Relaxed structures: LaCu2Ge2

In LaCu2Ge2, every La atom was replaced by Pr, Nd or Sm. Each began in the structure of LaCu2Ge2, and the atoms and the lattice relaxed within its symmetry.

LaCu2Ge2 (I4/mmm), relaxed in LDA+U (VASP):
{"group": "I4/mmm", "cell": {"a": 4.15, "c": 10.002}, "sites": [["Cu", "4d", 0, 0.5, 0.25], ["Ge", "4e", 0, 0, 0.3741], ["La", "2a", 0, 0, 0]]}

LaCu2Ge2 (I4/mmm), relaxed in rMS-RPBEl (VASP):
{"group": "I4/mmm", "cell": {"a": 4.211, "c": 10.142}, "sites": [["Cu", "4d", 0, 0.5, 0.25], ["Ge", "4e", 0, 0, 0.3739], ["La", "2a", 0, 0, 0]]}

LaCu2Ge2 (I4/mmm), relaxed in HISS (our DFT code):
{"group": "I4/mmm", "cell": {"a": 4.214, "c": 10.199}, "sites": [["Cu", "4d", 0, 0.5, 0.25], ["Ge", "4e", 0, 0, 0.3768], ["La", "2a", 0, 0, 0]]}

LaCu2Ge2 (I4/mmm), relaxed in HSE06 (our DFT code):
{"group": "I4/mmm", "cell": {"a": 4.223, "c": 10.23}, "sites": [["Cu", "4d", 0, 0.5, 0.25], ["Ge", "4e", 0, 0, 0.3762], ["La", "2a", 0, 0, 0]]}

NdCu2Ge2 (I4/mmm), spin-polarized, relaxed in PBEsol (our DFT code):
{"group": "I4/mmm", "cell": {"a": 4.09, "c": 10.136}, "sites": [["Cu", "4d", 0, 0.5, 0.25], ["Ge", "4e", 0, 0, 0.3774], ["Nd", "2a", 0, 0, 0]]}

NdCu2Ge2 (I4/mmm), spin-polarized, relaxed in rMS-RPBEl (VASP):
{"group": "I4/mmm", "cell": {"a": 4.141, "c": 10.153}, "sites": [["Cu", "4d", 0, 0.5, 0.25], ["Ge", "4e", 0, 0, 0.3763], ["Nd", "2a", 0, 0, 0]]}

NdCu2Ge2 (I4/mmm), spin-polarized, relaxed in r2SCAN (VASP):
{"group": "I4/mmm", "cell": {"a": 4.143, "c": 10.173}, "sites": [["Cu", "4d", 0, 0.5, 0.25], ["Ge", "4e", 0, 0, 0.3771], ["Nd", "2a", 0, 0, 0]]}

NdCu2Ge2 (I4/mmm), spin-polarized, relaxed in HSE06 (our DFT code):
{"group": "I4/mmm", "cell": {"a": 4.133, "c": 10.284}, "sites": [["Cu", "4d", 0, 0.5, 0.25], ["Ge", "4e", 0, 0, 0.379], ["Nd", "2a", 0, 0, 0]]}

SmCu2Ge2 (I4/mmm), spin-polarized, not the ground state, relaxed in PBEsol (our DFT code):
{"group": "I4/mmm", "cell": {"a": 4.105, "c": 10.098}, "sites": [["Cu", "4d", 0, 0.5, 0.25], ["Ge", "4e", 0, 0, 0.3771], ["Sm", "2a", 0, 0, 0]]}

SmCu2Ge2 (I4/mmm), spin-polarized, not the ground state, relaxed in rMS-RPBEl (VASP):
{"group": "I4/mmm", "cell": {"a": 4.148, "c": 10.168}, "sites": [["Cu", "4d", 0, 0.5, 0.25], ["Ge", "4e", 0, 0, 0.3764], ["Sm", "2a", 0, 0, 0]]}

SmCu2Ge2 (I4/mmm), spin-polarized, not the ground state, relaxed in HISS (our DFT code):
{"group": "I4/mmm", "cell": {"a": 4.229, "c": 10.132}, "sites": [["Cu", "4d", 0, 0.5, 0.25], ["Ge", "4e", 0, 0, 0.3775], ["Sm", "2a", 0, 0, 0]]}

SmCu2Ge2 (I4/mmm), spin-polarized, not the ground state, relaxed in HSE06 (our DFT code):
{"group": "I4/mmm", "cell": {"a": 4.227, "c": 10.196}, "sites": [["Cu", "4d", 0, 0.5, 0.25], ["Ge", "4e", 0, 0, 0.3771], ["Sm", "2a", 0, 0, 0]]}
